Computed properties of MnCu2Ga (P4/mmm)

MnCu2Ga was built from MnCu2Ga (Fm-3m) by relaxing it anew from a structure of space group P4/mmm.

The geometry is from r2SCAN (VASP, 500 eV cutoff) under symmetry constraints. Single-point runs followed with the hybrid HSE06 (VASP). Values from PBEsol (VASP) follow a separate relaxation.

Computing times, on virtual CPUs of a shared Intel Xeon server
Method | k-points | One run
r2SCAN (VASP) | 10×10×9 | not given
r2SCAN (GPAW) | 10×10×9 | 2.8 min on 8 CPUs
PBEsol (VASP) | 10×10×9 | not given
rSCAN (VASP) | 10×10×9 | not given
r2SCAN-L (VASP) | 10×10×9 | not given
HSE06 (VASP) | 8×8×8 | not given
PBEsol+DMFT (w2dynamics) | 16×16×16 | not given
One run is the wall time to compute the 4-atom cell from scratch, at fixed geometry with those k-points, plus any analysis of its bands, orbitals and charges, which differs between methods. HSE06 (VASP) takes its exact exchange from every second k-point along each axis. DMFT's k-points and times are for primitive cells, which can have fewer atoms, and one run covers its bands and all the iterations of its loop.

r2SCAN: This metal's shear constants change too much with the k-mesh or smearing to give. r2SCAN tends to overstate a metal's moments. The formation energy's elemental references include antiferromagnetic fcc Mn. HSE06 tends to make a metal's bands too wide and its moments too large, so a GGA is often nearer to measurement. The density of states is a broadened average over interpolated bands, and can be 20% or more from the value at the Fermi level itself. Bulk MnCu2Ga (P4/mmm) was computed with parallel spins. At its relaxed geometry under PBEsol, the lower of two antiparallel starts ends about 150 meV per magnetic atom lower, so the moment, gap and stability given are not the ground state's. That test may not hold for r2SCAN, which finds much larger moments.

Property | r2SCAN | HSE06 | PBEsol
Formation energy (eV/atom) | −0.103 | n/a | −0.035
Spin moment per atom (μB) | 0.93 | 1.00 | 0.59
Volume per atom (Å³) | 13.07 | n/a | 12.16
Bulk modulus (GPa) | 118 | n/a | 147
Density of states at E_F (states/eV per atom) | 0.50 | 0.31 | 0.59

It has no band gap in r2SCAN, and the states at the Fermi level are mainly Mn d and Cu d. It has none in HSE06 either. Dynamical mean-field theory (PBEsol+DMFT in w2dynamics; U = 6 eV and J = 0.76 eV on Mn d) describes the paramagnet at 600 K. Such results depend on U and J. The paramagnet is a bad metal, in which d electrons of Mn scatter too strongly to form quasiparticles, so it has no mass enhancement. It has unscreened d moments of up to 3.2 μB.

At 0 K, PBEsol finds no imaginary vibration at the zone centre. In r2SCAN another structure, of space group Fm-3m, lies 47 meV/atom lower.

The crystal is tetragonal (P4/mmm). Its primitive cell in extended XYZ format, in Å:
4
Lattice="3.7819 0 0 0 3.7819 0 0 0 3.6546" pbc="T T T"
Mn 0 0 0
Cu 0 1.891 1.827
Cu 1.891 0 1.827
Ga 1.891 1.891 0